RhAu8 (I4/mmm)

The starting structure is a calculated one from the Alexandria database (agm003266835).

Method
We optimised the atoms and lattice with plane-wave r2SCAN in our DFT code, keeping the symmetry. We then ran the hybrid HSE06 (our DFT code) on the result. For comparison we relaxed it with PBEsol (our DFT code) and the machine-learned potential PET-OMat-S.

Computing times, on virtual CPUs of a shared Intel Xeon server
Method | k-points | One run
r2SCAN (our DFT code) | 8×8×8 | 2.8 min on 2 CPUs
r2SCAN (VASP) | 8×8×8 | not given
PBEsol (our DFT code) | 8×8×8 | 89 s on 2 CPUs
r2SCAN-L (VASP) | 8×8×8 | not given
HSE06 (our DFT code) | 8×8×8 | 2.7 min on 16 CPUs
PET-OMat-S | n/a | under 1 s on 1 CPU
One run is the wall time to compute the 9-atom cell from scratch, at fixed geometry with those k-points, plus any analysis of its bands, orbitals and charges, which differs between methods.

HSE06 tends to make a metal's bands too wide and its moments too large, so a GGA is often nearer to measurement. The density of states is a broadened average over interpolated bands, and can be 20% or more from the value at the Fermi level itself.

Properties
Property | r2SCAN | HSE06 | PBEsol | PET-OMat-S
Formation energy (eV/atom) | 0.052 | n/a | 0.055 | 0.038
Volume per atom (Å³) | 17.08 | n/a | 16.59 | 17.48
Bulk modulus (GPa) | n/a | n/a | 184 | 145
Density of states at E_F (states/eV per atom) | 0.47 | 0.34 | 0.51 | n/a
Shear modulus (GPa) | n/a | n/a | 22 | 17
Debye temperature from elasticity (K) | n/a | n/a | 144 | 129
Highest phonon at Γ (cm⁻¹) | n/a | n/a | 160 | 142

It has no band gap in r2SCAN, and the states at the Fermi level are mainly Rh d and Au d. It has none in HSE06 either.

Stability
At 0 K, PBEsol finds no imaginary vibration at the zone centre. In r2SCAN it is unstable against its elements.

Structure
The crystal is tetragonal (I4/mmm). Its primitive cell in fractional coordinates:
a, b, c = 6.438, 6.438, 6.438 Å; α, β, γ = 95.92°, 95.92°, 142.54°
Rh 0 0 0
Au 0.3361 0.3361 0.6723
Au 0.6639 0.6639 0.3277
Au 0.3361 0.6639 0
Au 0.6639 0.3361 0
Au 0 0.3304 0.3304
Au 0 0.6696 0.6696
Au 0.3304 0 0.3304
Au 0.6696 0 0.6696